Relaxed structures: Ga4Se3S

One point defect at a time was put into Ga4Se3S: Se-on-S antisite; Ga vacancy (site 4 of 4); Se vacancy (site 2 of 3). The perfect cell has 32 atoms. Its lattice was held, and the atoms relaxed.

Ga4Se3S (Pmn21), relaxed in r2SCAN+D3(BJ) (our DFT code):
{"group": "Pmn2_1", "cell": {"a": 3.712, "b": 15.965, "c": 6.424}, "sites": [["Ga", "2a", 0, 0.0761, 0.0035], ["Ga", "2a", 0, 0.4241, 0.3334], ["Ga", "2a", 0, 0.5763, 0.3338], ["Ga", "2a", 0, 0.9237, 0.9959], ["S", "2a", 0, 0.1395, 0.3325], ["Se", "2a", 0, 0.3505, 0.6665], ["Se", "2a", 0, 0.6497, 0.6675], ["Se", "2a", 0, 0.8505, 0.3335]]}

Ga4Se3S (Pmn21), relaxed in rVV10 (our DFT code):
{"group": "Pmn2_1", "cell": {"a": 3.799, "b": 15.9, "c": 6.574}, "sites": [["Ga", "2a", 0, 0.078, 0.0036], ["Ga", "2a", 0, 0.4223, 0.3333], ["Ga", "2a", 0, 0.578, 0.3339], ["Ga", "2a", 0, 0.922, 0.9959], ["S", "2a", 0, 0.1423, 0.3323], ["Se", "2a", 0, 0.3469, 0.6664], ["Se", "2a", 0, 0.6534, 0.6676], ["Se", "2a", 0, 0.8468, 0.3337]]}

Ga4Se3S (Pmn21), relaxed in LDA (CP2K):
{"group": "Pmn2_1", "cell": {"a": 3.683, "b": 15.63, "c": 6.373}, "sites": [["Ga", "2a", 0, 0.077, 0.0037], ["Ga", "2a", 0, 0.4231, 0.3332], ["Ga", "2a", 0, 0.5771, 0.3338], ["Ga", "2a", 0, 0.9228, 0.9959], ["S", "2a", 0, 0.1424, 0.3325], ["Se", "2a", 0, 0.3473, 0.6664], ["Se", "2a", 0, 0.653, 0.6675], ["Se", "2a", 0, 0.8472, 0.3337]]}

A neutral Se-on-S antisite in Ga4Se3S (Pmn21), 32-atom cell, relaxed in r2SCAN+D3(BJ) (our DFT code):
32
Lattice="-3.712 0 -6.4241 3.712 0 -6.4241 0 -15.9647 0" pbc="T T T"
Se 0 -10.376 -10.706
Se -0.002 -5.606 -10.712
Ga -1.856 -14.727 -9.61
Ga 1.856 -14.726 -9.604
Ga 1.856 -1.191 -9.626
S -0.002 -13.715 -8.562
Ga 0.001 -9.204 -8.565
Ga 0.003 -6.777 -8.567
Se 0.001 -2.37 -8.565
Se -1.856 -10.38 -7.5
Se 1.856 -10.384 -7.501
Se -1.856 -5.608 -7.497
Se 1.856 -5.601 -7.494
Ga 0.005 -14.732 -6.451
Ga 0.027 -1.197 -6.412
Ga 3.685 -1.197 -6.412
Se -1.856 -13.572 -5.356
Se 1.856 -13.557 -5.353
Ga -1.856 -9.207 -5.357
Ga 1.856 -9.21 -5.359
Ga -1.856 -6.78 -5.355
Ga 1.856 -6.783 -5.358
Se -1.856 -2.354 -5.347
S 1.856 -2.209 -5.348
Se 0 -10.376 -4.282
Se 0.002 -5.606 -4.287
Ga 1.856 -1.197 -3.233
S 0.002 -13.715 -2.137
Ga -0.001 -9.204 -2.141
Ga -0.003 -6.777 -2.143
Se -0.001 -2.37 -2.141
Ga -0.005 -14.732 -0.027

A neutral Se-on-S antisite in Ga4Se3S (Pmn21), 32-atom cell, relaxed in rVV10 (our DFT code):
32
Lattice="-3.7993 0 -6.5743 3.7993 0 -6.5743 0 -15.8998 0" pbc="T T T"
Se 0.001 -10.391 -10.956
Se -0.003 -5.525 -10.962
Ga -1.9 -14.639 -9.834
Ga 1.9 -14.638 -9.827
Ga 1.9 -1.214 -9.85
S -0.002 -13.612 -8.76
Ga 0.002 -9.195 -8.765
Ga 0.003 -6.721 -8.768
Se 0.002 -2.418 -8.766
Se -1.9 -10.396 -7.677
Se 1.9 -10.402 -7.678
Se -1.9 -5.529 -7.672
Se 1.9 -5.519 -7.669
Ga 0.006 -14.643 -6.603
Ga 0.029 -1.219 -6.561
Ga 3.771 -1.219 -6.561
Se -1.9 -13.459 -5.482
Se 1.9 -13.443 -5.479
Ga -1.9 -9.197 -5.483
Ga 1.9 -9.2 -5.485
Ga -1.9 -6.724 -5.479
Ga 1.9 -6.727 -5.483
Se -1.9 -2.4 -5.471
S 1.9 -2.245 -5.472
Se -0.001 -10.391 -4.382
Se 0.003 -5.525 -4.388
Ga 1.9 -1.22 -3.308
S 0.002 -13.612 -2.186
Ga -0.002 -9.195 -2.19
Ga -0.003 -6.721 -2.193
Se -0.002 -2.418 -2.192
Ga -0.006 -14.643 -0.028

A neutral Se-on-S antisite in Ga4Se3S (Pmn21), 32-atom cell, relaxed in LDA (CP2K):
32
Lattice="-3.6826 0 -6.3727 3.6826 0 -6.3727 0 -15.6299 0" pbc="T T T"
Se 0 -10.206 -10.62
Se -0.003 -5.435 -10.625
Ga -1.841 -14.406 -9.533
Ga 1.841 -14.402 -9.526
Ga 1.841 -1.181 -9.547
S -0.003 -13.382 -8.493
Ga 0.002 -9.023 -8.495
Ga 0.003 -6.618 -8.498
Se 0.001 -2.374 -8.498
Se -1.841 -10.21 -7.44
Se 1.841 -10.217 -7.441
Se -1.841 -5.438 -7.437
Se 1.841 -5.428 -7.433
Ga 0.006 -14.412 -6.401
Ga 0.028 -1.19 -6.36
Ga 3.655 -1.19 -6.36
Se -1.841 -13.24 -5.314
Se 1.841 -13.224 -5.311
Ga -1.841 -9.025 -5.315
Ga 1.841 -9.028 -5.317
Ga -1.841 -6.62 -5.311
Ga 1.841 -6.623 -5.315
Se -1.841 -2.356 -5.303
S 1.841 -2.212 -5.305
Se 0.003 -5.435 -4.253
Se 0 -10.206 -4.247
Ga 1.841 -1.188 -3.208
S 0.003 -13.382 -2.12
Ga -0.002 -9.023 -2.123
Ga -0.003 -6.618 -2.126
Se -0.001 -2.374 -2.125
Ga -0.006 -14.412 -0.028

A neutral Ga vacancy (site 4 of 4) in Ga4Se3S (Pmn21), 32-atom cell, spin-polarized, relaxed in r2SCAN+D3(BJ) (our DFT code):
31
Lattice="-3.712 0 -6.4241 3.712 0 -6.4241 0 -15.9647 0" pbc="T T T"
Ga -0.002 -14.727 -12.777
Ga 0 -1.207 -12.734
Se 0.323 -9.582 -11.204
Se 0.092 -5.734 -10.596
Ga -1.856 -1.212 -9.579
Ga 1.856 -1.235 -9.581
Ga 1.856 -14.762 -9.537
Ga -1.856 -14.736 -9.531
Ga -0.048 -9.276 -8.785
S 0.009 -13.752 -8.482
Ga -0.008 -6.878 -8.451
Se -0.007 -2.391 -8.476
Se -1.856 -10.605 -8.07
Se 1.856 -10.376 -7.701
Se 1.856 -5.598 -7.477
Se -1.856 -5.99 -7.156
Ga 0.002 -14.727 -6.353
Ga 0 -1.207 -6.31
Ga 1.856 -9.057 -5.652
Se -1.856 -13.548 -5.263
Se 1.856 -13.539 -5.261
Ga 1.856 -6.601 -5.28
S -1.856 -2.233 -5.274
S 1.856 -2.228 -5.267
Ga -1.856 -7.395 -5.104
Se -0.323 -9.582 -4.78
Se -0.092 -5.734 -4.172
Ga 0.048 -9.276 -2.361
S -0.009 -13.752 -2.058
Se 0.007 -2.391 -2.052
Ga 0.008 -6.878 -2.026

A neutral Ga vacancy (site 4 of 4) in Ga4Se3S (Pmn21), 32-atom cell, spin-polarized, relaxed in rVV10 (our DFT code):
31
Lattice="-3.7993 0 -6.5743 3.7993 0 -6.5743 0 -15.8998 0" pbc="T T T"
Ga -0.001 -14.618 -13.094
Ga 0.001 -1.216 -13.052
Se 0.314 -9.67 -11.418
Se 0.092 -5.661 -10.856
Ga 1.9 -14.663 -9.776
Ga -1.9 -14.637 -9.773
Ga 1.9 -1.252 -9.824
Ga -1.9 -1.227 -9.822
Ga -0.04 -9.286 -8.964
S 0.008 -13.634 -8.7
Ga -0.008 -6.825 -8.657
Se -0.008 -2.434 -8.693
Se -1.9 -10.578 -8.123
Se 1.9 -10.405 -7.843
Se 1.9 -5.512 -7.663
Se -1.9 -5.921 -7.33
Ga 0.001 -14.618 -6.519
Ga -0.001 -1.216 -6.478
Ga 1.9 -9.062 -5.728
Se -1.9 -13.412 -5.4
Se 1.9 -13.404 -5.402
Ga 1.9 -6.563 -5.419
S -1.9 -2.259 -5.417
S 1.9 -2.251 -5.409
Ga -1.9 -7.374 -5.221
Se -0.314 -9.67 -4.844
Se -0.092 -5.661 -4.282
Ga 0.04 -9.286 -2.39
S -0.008 -13.634 -2.125
Ga 0.008 -6.825 -2.083
Se 0.008 -2.434 -2.119

A neutral Ga vacancy (site 4 of 4) in Ga4Se3S (Pmn21), 32-atom cell, spin-polarized, relaxed in LDA (CP2K):
31
Lattice="-3.6826 0 -6.3727 3.6826 0 -6.3727 0 -15.6299 0" pbc="T T T"
Ga -0.001 -14.397 -12.69
Ga 0.001 -1.191 -12.648
Se 0.324 -9.456 -11.09
Se 0.102 -5.587 -10.523
Ga -1.841 -14.405 -9.468
Ga 1.841 -14.426 -9.469
Ga -1.841 -1.194 -9.516
Ga 1.841 -1.214 -9.517
Ga -0.032 -9.105 -8.695
S 0.005 -13.403 -8.427
Ga -0.001 -6.716 -8.383
Se -0.007 -2.386 -8.424
Se -1.841 -10.386 -7.888
Se 1.841 -10.226 -7.612
Se 1.841 -5.41 -7.432
Se -1.841 -5.844 -7.085
Ga 0.001 -14.397 -6.317
Ga -0.001 -1.191 -6.276
Ga 1.841 -8.879 -5.58
Ga 1.841 -6.459 -5.256
Se -1.841 -13.208 -5.233
Se 1.841 -13.201 -5.235
S -1.841 -2.222 -5.245
S 1.841 -2.217 -5.239
Ga -1.841 -7.273 -5.051
Se -0.324 -9.456 -4.717
Se -0.102 -5.587 -4.151
Ga 0.032 -9.105 -2.322
S -0.005 -13.403 -2.054
Se 0.007 -2.386 -2.051
Ga 0.001 -6.716 -2.01

A neutral Se vacancy (site 2 of 3) in Ga4Se3S (Pmn21), 32-atom cell, relaxed in r2SCAN+D3(BJ) (our DFT code):
31
Lattice="-3.712 0 -6.4241 3.712 0 -6.4241 0 -15.9647 0" pbc="T T T"
Ga 0 -14.723 -12.843
Ga 0 -1.193 -12.8
Se 0 -5.577 -10.755
Ga -1.856 -14.718 -9.584
Ga 1.856 -14.718 -9.584
Ga 0 -6.685 -8.618
S 0 -13.706 -8.537
Se 0 -2.351 -8.535
Ga 0 -9.102 -8.27
Se -1.88 -10.423 -7.561
Se 1.88 -10.423 -7.561
Se -1.887 -5.613 -7.53
Se 1.887 -5.613 -7.53
Ga 0 -14.696 -6.412
Ga 0 -1.173 -6.369
Ga -1.892 -6.856 -5.404
Ga 1.892 -6.856 -5.404
Se -1.868 -13.534 -5.321
Se 1.868 -13.534 -5.321
Ga -2.221 -9.308 -5.322
Ga 2.221 -9.308 -5.322
S -1.853 -2.195 -5.327
S 1.853 -2.195 -5.327
Se 0 -10.316 -4.415
Se 0 -5.689 -4.368
Ga -1.856 -1.187 -3.212
Ga 1.856 -1.187 -3.212
Ga 0 -9.241 -2.269
Ga 0 -6.815 -2.206
S 0 -13.714 -2.109
Se 0 -2.361 -2.123

A neutral Se vacancy (site 2 of 3) in Ga4Se3S (Pmn21), 32-atom cell, relaxed in rVV10 (our DFT code):
31
Lattice="-3.7993 0 -6.5743 3.7993 0 -6.5743 0 -15.8998 0" pbc="T T T"
Ga 0 -14.635 -13.141
Ga 0 -1.217 -13.098
Se 0 -5.483 -11.018
Ga -1.899 -14.631 -9.804
Ga 1.899 -14.631 -9.804
Ga 0 -6.609 -8.834
S 0 -13.602 -8.734
Se 0 -2.4 -8.731
Ga 0 -9.085 -8.5
Se -1.915 -10.44 -7.745
Se 1.915 -10.44 -7.745
Se -1.934 -5.54 -7.708
Se 1.934 -5.54 -7.708
Ga 0 -14.598 -6.559
Ga 0 -1.19 -6.515
Ga -1.929 -6.805 -5.526
Ga 1.929 -6.805 -5.526
Se -1.917 -13.416 -5.441
Se 1.917 -13.416 -5.441
Ga -2.257 -9.321 -5.431
Ga 2.257 -9.321 -5.431
S -1.895 -2.232 -5.449
S 1.895 -2.232 -5.449
Se 0 -10.364 -4.51
Se 0 -5.594 -4.467
Ga -1.899 -1.213 -3.285
Ga 1.899 -1.213 -3.285
Ga 0 -9.246 -2.324
Ga 0 -6.77 -2.269
S 0 -13.613 -2.154
Se 0 -2.414 -2.173

A neutral Se vacancy (site 2 of 3) in Ga4Se3S (Pmn21), 32-atom cell, relaxed in LDA (CP2K):
31
Lattice="-3.6826 0 -6.3727 3.6826 0 -6.3727 0 -15.6299 0" pbc="T T T"
Ga 0 -14.395 -12.742
Ga 0 -1.177 -12.7
Se 0 -5.416 -10.678
Ga -1.842 -14.384 -9.505
Ga 1.842 -14.384 -9.505
Ga 0 -6.548 -8.558
S 0 -13.364 -8.468
Se 0 -2.343 -8.468
Ga 0 -8.952 -8.261
Se -1.862 -10.266 -7.486
Se 1.862 -10.266 -7.486
Se -1.872 -5.461 -7.472
Se 1.872 -5.461 -7.472
Ga 0 -14.362 -6.36
Ga 0 -1.152 -6.319
Ga -1.872 -6.702 -5.36
Ga 1.872 -6.702 -5.36
Se -1.856 -13.192 -5.278
Se 1.856 -13.192 -5.278
Ga -2.171 -9.134 -5.268
Ga 2.171 -9.134 -5.268
S -1.837 -2.186 -5.285
S 1.837 -2.186 -5.285
Se 0 -10.172 -4.371
Se 0 -5.524 -4.327
Ga -1.84 -1.166 -3.187
Ga 1.84 -1.166 -3.187
Ga 0 -9.082 -2.232
Ga 0 -6.675 -2.188
S 0 -13.368 -2.091
Se 0 -2.357 -2.109
